Relaxed structures: BiSbSTe2

Biaxial strain was applied to BiSbSTe2 in the (100) plane. Positive strain is tensile. Indices refer to the conventional cell of the ordered crystal (Cm). The atoms and the rest of the lattice relaxed, so that the only stress is the imposed one.

BiSbSTe2 (Cm), relaxed in PBE+D3(BJ) (VASP):
{"group": "Cm", "cell": {"a": 19.593, "b": 4.194, "c": 7.274, "beta": 97.36}, "sites": [["Bi", "2a", 0.0984, 0, 0.7131], ["Bi", "2a", 0.406, 0, 0.8231], ["S", "2a", 0.3278, 0, 0.1141], ["S", "2a", 0.4982, 0.5, 0.0012], ["Sb", "2a", 0.0907, 0.5, 0.1836], ["Sb", "2a", 0.397, 0.5, 0.2816], ["Te", "2a", 0.1791, 0, 0.3795], ["Te", "2a", 0.193, 0.5, 0.9127], ["Te", "2a", 0.315, 0.5, 0.5999], ["Te", "2a", 0.4948, 0, 0.4912]]}

BiSbSTe2 (Cm), -1.6% biaxial strain in the (100) plane, relaxed in PBE+D3(BJ) (VASP):
{"group": "Cm", "cell": {"a": 19.936, "b": 4.126, "c": 7.158, "beta": 97.19}, "sites": [["Bi", "2a", 0.0989, 0, 0.7135], ["Bi", "2a", 0.4062, 0, 0.8225], ["S", "2a", 0.3277, 0, 0.114], ["S", "2a", 0.498, 0.5, 0.0022], ["Sb", "2a", 0.09, 0.5, 0.1819], ["Sb", "2a", 0.3972, 0.5, 0.2825], ["Te", "2a", 0.1784, 0, 0.379], ["Te", "2a", 0.1933, 0.5, 0.9133], ["Te", "2a", 0.315, 0.5, 0.6], ["Te", "2a", 0.4953, 0, 0.4911]]}

BiSbSTe2 (Cm), -0.8% biaxial strain in the (100) plane, relaxed in PBE+D3(BJ) (VASP):
{"group": "Cm", "cell": {"a": 19.764, "b": 4.16, "c": 7.216, "beta": 97.26}, "sites": [["Bi", "2a", 0.0987, 0, 0.7132], ["Bi", "2a", 0.4061, 0, 0.8228], ["S", "2a", 0.3278, 0, 0.1141], ["S", "2a", 0.4981, 0.5, 0.0017], ["Sb", "2a", 0.0903, 0.5, 0.1827], ["Sb", "2a", 0.3971, 0.5, 0.2821], ["Te", "2a", 0.1788, 0, 0.3792], ["Te", "2a", 0.1931, 0.5, 0.913], ["Te", "2a", 0.315, 0.5, 0.6], ["Te", "2a", 0.495, 0, 0.4912]]}

BiSbSTe2 (Cm), +0.8% biaxial strain in the (100) plane, relaxed in PBE+D3(BJ) (VASP):
{"group": "Cm", "cell": {"a": 19.426, "b": 4.227, "c": 7.333, "beta": 97.44}, "sites": [["Bi", "2a", 0.0982, 0, 0.7132], ["Bi", "2a", 0.4059, 0, 0.8234], ["S", "2a", 0.3279, 0, 0.114], ["S", "2a", 0.4983, 0.5, 0.0005], ["Sb", "2a", 0.0911, 0.5, 0.1844], ["Sb", "2a", 0.3969, 0.5, 0.2812], ["Te", "2a", 0.1794, 0, 0.3799], ["Te", "2a", 0.1928, 0.5, 0.9125], ["Te", "2a", 0.3149, 0.5, 0.5998], ["Te", "2a", 0.4945, 0, 0.4912]]}

BiSbSTe2 (Cm), +1.6% biaxial strain in the (100) plane, relaxed in PBE+D3(BJ) (VASP):
{"group": "Cm", "cell": {"a": 19.255, "b": 4.26, "c": 7.391, "beta": 97.55}, "sites": [["Bi", "2a", 0.0979, 0, 0.7134], ["Bi", "2a", 0.4057, 0, 0.8238], ["S", "2a", 0.328, 0, 0.114], ["S", "2a", 0.4983, 0.5, 0.9993], ["Sb", "2a", 0.0916, 0.5, 0.1853], ["Sb", "2a", 0.3967, 0.5, 0.2809], ["Te", "2a", 0.1798, 0, 0.3802], ["Te", "2a", 0.1928, 0.5, 0.9123], ["Te", "2a", 0.3149, 0.5, 0.5995], ["Te", "2a", 0.4943, 0, 0.4913]]}

BiSbSTe2 (Cm), +1.6% biaxial strain in the (100) plane, other dimensions held, relaxed in PBE+D3(BJ) (VASP):
{"group": "Cm", "cell": {"a": 19.602, "b": 4.26, "c": 7.391, "beta": 97.47}, "sites": [["Bi", "2a", 0.0968, 0, 0.7131], ["Bi", "2a", 0.4066, 0, 0.8237], ["S", "2a", 0.3302, 0, 0.1146], ["S", "2a", 0.4985, 0.5, 0.9985], ["Sb", "2a", 0.0908, 0.5, 0.185], ["Sb", "2a", 0.3976, 0.5, 0.2823], ["Te", "2a", 0.1778, 0, 0.3801], ["Te", "2a", 0.1905, 0.5, 0.9112], ["Te", "2a", 0.3166, 0.5, 0.6], ["Te", "2a", 0.4946, 0, 0.4914]]}
